Relaxed structures: Ni

In pure Ni, one Ni atom in 27 was replaced by Mn, Mo or Ru. All runs used one cell of 27 atoms, in which the atoms and the lattice relaxed.

Ni (Fm-3m), spin-polarized, relaxed in SCAN (VASP):
{"group": "Fm-3m", "cell": {"a": 3.456}, "sites": [["Ni", "4a", 0, 0, 0]]}

Mn substituting for Ni in Ni (Fm-3m), 1 in 27, spin-polarized, relaxed in PBE (VASP):
{"group": "Fm-3m", "cell": {"a": 10.579}, "sites": [["Mn", "4a", 0, 0, 0], ["Ni", "24e", 0, 0, 0.3331], ["Ni", "32f", 0.1667, 0.1667, 0.3333], ["Ni", "48h", 0, 0.1668, 0.1668]]}

Mo substituting for Ni in Ni (Fm-3m), 1 in 27, spin-polarized, relaxed in PBE (VASP):
{"group": "Fm-3m", "cell": {"a": 10.603}, "sites": [["Mo", "4a", 0, 0, 0], ["Ni", "24e", 0, 0, 0.3337], ["Ni", "32f", 0.1668, 0.1668, 0.3332], ["Ni", "48h", 0, 0.167, 0.167]]}

Ru substituting for Ni in Ni (Fm-3m), 1 in 27, spin-polarized, relaxed in PBE (VASP):
{"group": "Fm-3m", "cell": {"a": 10.603}, "sites": [["Ni", "24e", 0, 0, 0.334], ["Ni", "32f", 0.1667, 0.1667, 0.3333], ["Ni", "48h", 0, 0.1674, 0.1674], ["Ru", "4a", 0, 0, 0]]}

Ru substituting for Ni in Ni (Fm-3m), 1 in 27, spin-polarized, relaxed in SCAN (VASP):
{"group": "Fm-3m", "cell": {"a": 10.425}, "sites": [["Ni", "24e", 0, 0, 0.3343], ["Ni", "32f", 0.1666, 0.1666, 0.3334], ["Ni", "48h", 0, 0.1676, 0.1676], ["Ru", "4a", 0, 0, 0]]}
